Relaxed structures: MgCdZnO3

One point defect at a time was put into strained MgCdZnO3: Mg vacancy; Mg-on-Zn antisite; H interstitial. The perfect cell has 24 atoms. Its lattice was held, and the atoms relaxed.

MgCdZnO3 (Cm), under +1% of biaxial strain in the (11-20) plane, relaxed in PBEsol (VASP):
{"group": "Cm", "cell": {"a": 5.421, "b": 3.072, "c": 7.781, "beta": 90.0}, "sites": [["Cd", "2a", 0.3336, 0, 0.332], ["Mg", "2a", 0.498, 0.5, 0.9892], ["O", "2a", 0.0036, 0, 0.5255], ["O", "2a", 0.1643, 0.5, 0.1377], ["O", "2a", 0.3313, 0, 0.8375], ["Zn", "2a", 0.1692, 0.5, 0.6781]]}

A neutral Mg vacancy in MgCdZnO3 (Cm), under +1% of biaxial strain in the (11-20) plane, 24-atom cell, spin-polarized, relaxed in PBEsol (VASP):
23
Lattice="0 0 6.1447 0 -5.4212 -3.0724 7.7811 0 -3.0724" pbc="T T T"
O 6.61 -4.459 -4.509
O 3.678 -5.412 -3.072
Cd 5.106 -3.626 -3.072
O 6.609 -1.971 -3.072
Zn 2.412 -4.556 -1.571
O 6.61 -4.459 -1.636
Cd 5.274 -0.88 -1.56
Mg 0.079 -2.726 -1.536
O 3.713 -2.66 -1.519
O 3.7 -5.389 0
O 1.269 -3.633 0
Cd 5.234 -3.623 0
Zn 2.45 -1.761 0
O 6.735 -1.817 0
Mg 0.079 -2.726 1.536
O 3.713 -2.66 1.519
Zn 2.412 -4.556 1.571
O 1.373 -0.98 1.628
Cd 5.274 -0.88 1.56
O 1.395 -3.489 3.072
Zn 2.559 -1.79 3.072
Mg 0.071 -0.012 3.072
O 1.373 -0.98 4.517

A neutral Mg-on-Zn antisite in MgCdZnO3 (Cm), under +1% of biaxial strain in the (11-20) plane, 24-atom cell, relaxed in PBEsol (VASP):
24
Lattice="0 0 6.1447 0 -5.4212 -3.0724 7.7811 0 -3.0724" pbc="T T T"
O 6.713 -4.53 -4.609
O 3.691 -5.398 -3.079
Cd 5.202 -3.611 -3.072
O 6.71 -1.818 -3.076
Zn 2.502 -4.505 -1.536
O 6.701 -4.531 -1.536
Mg 0.102 -2.721 -1.536
O 3.69 -2.689 -1.536
Cd 5.2 -0.904 -1.536
O 3.691 -5.398 0.006
O 1.272 -3.632 0.014
Cd 5.202 -3.611 -0.001
Zn 2.503 -1.794 0.001
O 6.71 -1.818 0.003
Mg 0.074 -0.012 0.001
Mg 2.518 -4.508 1.536
Mg 0.078 -2.72 1.536
O 3.685 -2.71 1.536
O 1.264 -0.915 1.536
Cd 5.178 -0.906 1.536
O 1.272 -3.632 3.058
Zn 2.503 -1.794 3.071
Mg 0.074 -0.012 3.071
O 1.276 -0.886 4.609

A neutral H interstitial in MgCdZnO3 (Cm), under +1% of biaxial strain in the (11-20) plane, 24-atom cell, relaxed in PBEsol (VASP):
25
Lattice="0 0 6.1447 0 -5.4212 -3.0724 7.7811 0 -3.0724" pbc="T T T"
O 6.755 -4.458 -4.608
O 3.579 -5.37 -3.122
O 6.728 -1.747 -3.072
Mg 0.083 -5.35 -3.032
Cd 5.253 -3.573 -3.024
O 6.806 -4.455 -1.536
Zn 2.535 -4.438 -1.534
Mg 0.066 -2.689 -1.536
O 3.606 -2.589 -1.536
Cd 5.183 -0.836 -1.536
Mg 0.082 -5.35 -0.039
Cd 5.253 -3.574 -0.048
O 1.296 -3.532 0.018
O 6.727 -1.747 0
O 3.574 -5.373 0.055
Zn 2.603 -1.812 0.13
Zn 2.62 -4.233 1.537
Mg 0.081 -2.636 1.536
O 3.862 -2.619 1.534
O 1.285 -0.873 1.537
Cd 5.258 -0.773 1.537
Zn 2.605 -1.817 2.938
O 1.296 -3.531 3.056
O 1.098 -0.862 4.611
H 2.08 -0.743 4.597
